Relaxed structures: MnVP2

Films of MnVP2 were cut with (010) or (100) faces. Each has the bulk's composition, and bare surfaces. Indices refer to the conventional cell of the ordered crystal (Pmn21). The in-plane lattice was held at the bulk's, and all atoms relaxed.

The (100) surface of MnVP2 (Pmn21), 9.2 Å film, relaxed in PBEsol (Quantum ESPRESSO) (doubtful):
24
Lattice="5.2773 0 0 0 5.9304 0 0 0 20.6782" pbc="T T F"
P 2.265 2.665 6.425
P 4.846 0.29 6.512
V 1.355 4.799 6.599
Mn 3.973 4.099 6.842
Mn 1.266 1.101 7.963
V 3.887 1.887 7.997
P 0.418 3.288 7.98
P 3.016 5.605 8.019
Mn 3.985 4.081 9.493
P 4.987 0.426 9.568
P 2.227 2.54 9.577
V 1.383 4.801 9.561
V 3.894 1.836 11.118
P 0.29 3.391 11.111
P 3.05 5.506 11.102
Mn 1.292 1.116 11.185
P 4.86 0.323 12.698
P 2.261 2.64 12.659
Mn 4.012 4.066 12.716
V 1.391 4.852 12.681
Mn 1.304 1.134 13.836
V 3.922 1.834 14.079
P 0.431 3.255 14.166
P 3.012 5.63 14.253
